Relaxed structures: Hf6NiGa2

The amount of Zr in Hf6NiGa2 was varied, by putting it in place of one Hf atom (14-fold site) in cells of 27, 18 and 9 atoms. In each cell the atoms and the lattice relaxed.

Hf6NiGa2 (P-62m), relaxed in vdW-DF3-opt1 (Quantum ESPRESSO):
{"group": "P-62m", "cell": {"a": 7.649, "c": 3.306}, "sites": [["Ga", "2d", "1/3", "2/3", 0.5], ["Hf", "3f", 0, 0.4019, 0], ["Hf", "3g", 0, 0.7453, 0.5], ["Ni", "1a", 0, 0, 0]]}

Zr substituting for Hf (14-fold site) in Hf6NiGa2 (P-62m), 5.56% Zr, relaxed in r2SCAN (VASP):
{"group": "Amm2", "cell": {"a": 10.034, "b": 13.347, "c": 7.704}, "sites": [["Ga", "4e", 0.5, 0.1676, 0.4995], ["Ga", "8f", 0.1661, 0.1666, 0.4999], ["Hf", "2a", 0, 0, 0.4019], ["Hf", "4c", 0.1658, 0, 0.7476], ["Hf", "4c", 0.3332, 0, 0.4022], ["Hf", "4d", 0, 0.2011, 0.7989], ["Hf", "4e", 0.5, 0.1262, 0.1272], ["Hf", "8f", 0.1667, 0.1263, 0.1261], ["Hf", "8f", 0.3328, 0.2013, 0.7987], ["Ni", "2a", 0, 0, 0.0004], ["Ni", "4c", 0.3326, 0, 0.0009], ["Zr", "2b", 0.5, 0, 0.7463]]}

Zr substituting for Hf (14-fold site) in Hf6NiGa2 (P-62m), 5.56% Zr, relaxed in PBEsol (VASP):
{"group": "Amm2", "cell": {"a": 9.93, "b": 13.252, "c": 7.651}, "sites": [["Ga", "4e", 0.5, 0.1675, 0.4996], ["Ga", "8f", 0.1663, 0.1666, 0.4998], ["Hf", "2a", 0, 0, 0.4016], ["Hf", "4c", 0.166, 0, 0.7455], ["Hf", "4c", 0.3335, 0, 0.4019], ["Hf", "4d", 0, 0.2009, 0.799], ["Hf", "4e", 0.5, 0.1272, 0.1283], ["Hf", "8f", 0.1666, 0.1273, 0.1272], ["Hf", "8f", 0.3329, 0.201, 0.7989], ["Ni", "2a", 0, 0, 0.0003], ["Ni", "4c", 0.3328, 0, 0.0008], ["Zr", "2b", 0.5, 0, 0.7442]]}

Zr substituting for Hf (14-fold site) in Hf6NiGa2 (P-62m), 8.33% Zr, relaxed in r2SCAN (VASP):
{"group": "Amm2", "cell": {"a": 6.699, "b": 13.353, "c": 7.704}, "sites": [["Ga", "4d", 0, 0.1647, 0.4986], ["Ga", "4e", 0.5, 0.1694, 0.5004], ["Hf", "2a", 0, 0, 0.7471], ["Hf", "4c", 0.2629, 0, 0.4025], ["Hf", "4d", 0, 0.1262, 0.1259], ["Hf", "4e", 0.5, 0.1256, 0.1269], ["Hf", "8f", 0.2412, 0.2012, 0.7987], ["Ni", "4c", 0.2484, 0, 0.0012], ["Zr", "2b", 0.5, 0, 0.7472]]}

Zr substituting for Hf (14-fold site) in Hf6NiGa2 (P-62m), 8.33% Zr, relaxed in PBEsol (VASP):
{"group": "Amm2", "cell": {"a": 6.612, "b": 13.27, "c": 7.658}, "sites": [["Ga", "4d", 0, 0.1654, 0.4988], ["Ga", "4e", 0.5, 0.1688, 0.5003], ["Hf", "2a", 0, 0, 0.7446], ["Hf", "4c", 0.2594, 0, 0.4018], ["Hf", "4d", 0, 0.1275, 0.1267], ["Hf", "4e", 0.5, 0.1269, 0.1285], ["Hf", "8f", 0.2443, 0.2008, 0.799], ["Ni", "4c", 0.2483, 0, 0.001], ["Zr", "2b", 0.5, 0, 0.7453]]}

Zr substituting for Hf (14-fold site) in Hf6NiGa2 (P-62m), 16.7% Zr, relaxed in r2SCAN (VASP):
9
Lattice="0 0 3.3454 7.7191 0 0 -3.8596 6.6881 0" pbc="T T T"
Ni 0.017 0 0
Hf 3.099 0 0
Hf -1.554 2.693 0
Hf 2.305 3.995 0
Zr 5.761 0 1.673
Hf 0.98 1.689 1.673
Ga 3.855 2.24 1.673
Ga -0.005 4.448 1.673
Hf -2.88 4.999 1.673

Zr substituting for Hf (14-fold site) in Hf6NiGa2 (P-62m), 16.7% Zr, relaxed in PBEsol (VASP):
9
Lattice="0 0 3.3045 7.6697 0 0 -3.8349 6.6422 0" pbc="T T T"
Ni 0.014 0 0
Hf 3.077 0 0
Hf -1.542 2.67 0
Hf 2.293 3.973 0
Zr 5.708 0 1.652
Hf 0.982 1.692 1.652
Ga 3.83 2.224 1.652
Ga -0.005 4.419 1.652
Hf -2.853 4.951 1.652

Zr substituting for Hf (14-fold site) in Hf6NiGa2 (P-62m), 16.7% Zr, relaxed in vdW-DF3-opt1 (Quantum ESPRESSO):
9
Lattice="0 0 3.3071 7.6703 0 0 -3.8351 6.6422 0" pbc="T T T"
Ni 0.014 0 0
Hf 3.079 0 0
Hf -1.543 2.672 0
Hf 2.292 3.97 0
Zr 5.707 0 1.654
Hf 0.982 1.693 1.654
Ga 3.831 2.224 1.654
Ga -0.005 4.419 1.654
Hf -2.853 4.949 1.654
